Computed properties of NbTeSe (Cm)

NbTeSe was derived from NbTe2 (C2/m) by replacing 50% of the Te by Se in an ordered pattern.

We optimised the atoms and lattice with plane-wave PBE+D3(BJ) in GPAW, keeping the symmetry. We then ran r2SCAN (GPAW) on the result.

Computing times, on virtual CPUs of a shared server
Method | k-points | One run
PBE+D3(BJ) (GPAW) | 9×9×4 | 2.1 min on 8 CPUs
r2SCAN (GPAW) | 9×9×4 | 8 min on 8 CPUs
One run is the wall time to compute the 9-atom cell from scratch, at fixed geometry with those k-points, plus any analysis of its bands, orbitals and charges, which differs between methods.

The density of states is a broadened average over interpolated bands, and can be 20% or more from the value at the Fermi level itself.

data_NbTeSe
_symmetry_space_group_name_H-M 'Cm'
_symmetry_Int_Tables_number 8
_cell_length_a 13.893
_cell_length_b 3.477
_cell_length_c 8.987
_cell_angle_alpha 90
_cell_angle_beta 109.87
_cell_angle_gamma 90
loop_
_atom_site_label
_atom_site_fract_x
_atom_site_fract_y
_atom_site_fract_z
Nb1 0.0028 0 0.993
Nb2 0.6428 0 0.2939
Nb3 0.3627 0 0.7078
Te1 0.6651 0 0.0094
Se1 0.3595 0 0.9823
Se2 0.2923 0 0.3864
Te2 0.6911 0 0.6312
Se3 0.9915 0 0.6901
Te3 0.9922 0 0.3059

Method | Formation energy (eV/atom) | Volume per atom (Å³) | Density of states within 0.4 eV of E_F (states/eV per atom)
PBE+D3(BJ) | −0.659 | 22.68 | 0.40
r2SCAN | n/a | n/a | 0.36

It has no band gap in PBE+D3(BJ).

A sample of this composition has been made, with a cell that fits P-3m1 (Yan et al., 2019).